Crystal record: CuPdNiIn (F-43m)

This crystal was built from MnPtNiGa (F-43m; itself made from Ni2MnGa by substitution) by replacing Mn by Cu, then replacing Pt by Pd, then replacing Ga by In.

How was it computed?
The geometry is from PBE (VASP, 500 eV cutoff) under symmetry constraints. Values from the machine-learned potential PET-OMat-S follow a separate relaxation.

Computing times, on virtual CPUs of a shared server
Method | k-points | One run
PBE (VASP) | 11×11×11 | 44 s on 1 CPU
r2SCAN+rVV10 (VASP) | 11×11×11 | 12 min on 1 CPU
PET-OMat-S | n/a | under 1 s on 1 CPU
One run is the wall time to compute the 4-atom cell from scratch, at fixed geometry with those k-points, plus any analysis of its bands, orbitals and charges, which differs between methods.

A machine-learned potential finds that this structure, once disturbed, distorts and gains at least 34 meV per atom. The density of states is a broadened average over interpolated bands, and can be 20% or more from the value at the Fermi level itself. The properties listed below are for a state with no moment on Ni. The Fermi velocity is from interpolated bands, which at times puts it 10 to 20% too low.

What does the calculation predict?
Method | Formation energy (eV/atom) | Volume per atom (Å³) | Density of states at E_F (states/eV per atom) | Mean Fermi velocity (10⁵ m/s)
PBE | −0.180 | 14.74 | 0.54 | 6.0
PET-OMat-S | −0.185 | 14.63 | n/a | n/a

It has no band gap in PBE, and the states at the Fermi level are mainly Ni d and Pd d.

What is known of its stability?
At 0 K, PET-OMat-S finds it unstable against strain.

Where are the atoms?
The crystal is cubic (F-43m). Its primitive cell in extended XYZ format, in Å:
4
Lattice="0 3.0895 3.0895 3.0895 0 3.0895 3.0895 3.0895 0" pbc="T T T"
Cu 3.089 3.089 3.089
Ni 4.634 4.634 4.634
In 0 0 0
Pd 1.545 1.545 1.545